Tetragonal Pb5CdSe3S3 from first principles

Pb5CdSe3S3 was derived from Pb5SnS6 (P4/mmm; itself made from PbS by substitution) by making a 1 + 1 superlattice of S and Se (100) planes ({110} on the underlying cubic axes), then replacing Sn by Cd.

How was it computed?
The geometry is from PBEsol (our DFT code, 420 eV cutoff) under symmetry constraints. Values from the hybrid HSE06 (VASP) and the machine-learned potential PET-MAD-S 1.6 follow a separate relaxation.

Computing times, on virtual CPUs of a shared AMD EPYC server
Method | k-points | One run
PBEsol (our DFT code) | 6×6×2 | 33 s on 1 CPU
r2SCAN (our DFT code) | 6×6×2 | 30 s on 1 CPU
MN15 (VASP) | 4×4×1 | not given
HSE06 (VASP) | 4×4×1 | not given
PET-MAD-S 1.6 | n/a | under 1 s on 1 CPU
One run is the wall time to compute the 12-atom cell from scratch, at fixed geometry with those k-points, plus any analysis of its bands, orbitals and charges, which differs between methods. Semilocal runs correct the energies, forces and stresses of HSE06 (VASP) for a coarse k-mesh, and a single run's time leaves them out.

Spin-orbit coupling is left out of the properties listed below, though the crystal holds Pb. The formation energy's elemental references include the S8 molecule. The HSE06 k-mesh is coarse, which can put its gap about 0.1 eV off.

Where are the atoms?
The crystal is tetragonal (P4/mmm). Its primitive cell in extended XYZ format, in Å:
12
Lattice="-4.2046 0 0 0 0 -4.2046 0 -17.7861 0" pbc="T T T"
Se 0 0 0
Se 0 -5.91 0
Se 0 -11.876 0
S -2.102 -2.705 -2.102
S -2.102 -8.893 -2.102
S -2.102 -15.081 -2.102
Cd -2.102 0 -2.102
Pb 0 -14.933 0
Pb 0 -2.853 0
Pb -2.102 -5.894 -2.102
Pb 0 -8.893 0
Pb -2.102 -11.892 -2.102

What does the calculation predict?
Property | PBEsol | HSE06 | PET-MAD-S 1.6
Band gap (eV) | 0.12 | 0.77 | n/a
Formation energy (eV/atom) | −0.515 | −0.556 | −0.667
Volume per atom (Å³) | 26.20 | 27.10 | 27.21
Bulk modulus (GPa) | 56 | n/a | 51
Harmonic-mean electron mass (m_e) | n/a | 0.222 | n/a

The PBEsol gap is so narrow that the bands may be crossed or inverted.

What is known of its stability?
At 0 K, PBEsol finds a vibration that is very soft or unstable, though PBEsol in the program VASP finds no imaginary vibration at the zone centre.